Relaxed structures: ZnO

One point defect at a time was put into ZnO: O interstitial; H interstitial. The perfect cell has 32 atoms. Its lattice was held, and the atoms relaxed.

A neutral O interstitial in ZnO (P42/mnm), 32-atom cell, relaxed in PBEsol (Quantum ESPRESSO):
33
Lattice="-5.5129 5.5129 0 -5.5129 -5.5129 0 5.5129 0 6.49" pbc="T T T"
Zn -3.912 3.839 0.03
O -4.903 -1.688 1.389
Zn -4.629 -4.4 1.625
Zn -6.737 -1 1.595
Zn -1.174 -0.946 1.62
O -6.523 0.949 1.622
O -1.122 1.061 1.622
Zn -4.575 1.165 1.65
O -4.656 4.596 1.622
O -3.885 -0.669 1.857
O -3.752 -3.785 3.249
Zn -3.9 3.852 3.215
Zn -1.752 -3.821 3.253
O -1.655 -1.837 3.28
Zn -1.86 1.817 3.251
O -3.865 1.862 3.3
O -1.899 3.818 3.252
Zn -3.643 -1.815 3.44
Zn -4.59 0.965 4.845
O -1.047 1.018 4.816
O -1.079 -4.527 4.919
O -4.631 -1.022 4.853
Zn -1.026 -0.984 4.89
O 0.961 -0.943 4.882
Zn 0.952 1.045 4.865
Zn -1.106 4.499 4.87
Zn 1.754 -1.931 6.295
O -1.922 -1.709 6.435
O -3.738 1.594 6.454
Zn -1.754 1.69 6.482
O 1.635 1.838 6.483
Zn 3.635 1.799 6.483
O -1.789 3.691 6.486

A neutral H interstitial in ZnO (P42/mnm), 32-atom cell, relaxed in PBEsol (Quantum ESPRESSO):
33
Lattice="-5.5129 5.5129 0 -5.5129 -5.5129 0 5.5129 0 6.49" pbc="T T T"
O -1.695 -1.685 0.012
O -3.793 1.656 0.027
Zn -1.772 1.777 0.027
Zn -4.47 -4.429 1.622
H -5.393 -1.49 1.622
O -4.474 -1.106 1.622
Zn -0.922 -0.929 1.622
Zn -7.513 -0.708 1.622
Zn -4.632 0.95 1.622
O -6.602 1.004 1.622
O -0.941 1.056 1.622
O -4.346 4.556 1.622
O -1.695 -1.685 3.233
O -3.793 1.656 3.218
Zn -1.772 1.777 3.218
O -1.866 3.778 3.247
O -3.702 -3.743 3.26
Zn -1.688 -3.677 3.29
Zn -3.669 -1.757 3.336
Zn -3.922 3.625 3.31
O -4.572 -1.016 4.846
Zn 1.014 0.981 4.829
O -0.989 1.051 4.837
Zn -1.061 4.571 4.808
O -0.989 -4.462 4.898
O 0.941 -1.016 4.889
Zn -1.061 -0.942 4.927
Zn -4.499 0.981 4.906
Zn 1.844 -1.757 6.399
Zn -1.688 1.836 6.445
Zn 1.591 3.625 6.425
O -1.866 -1.734 6.488
O -3.702 1.769 6.475
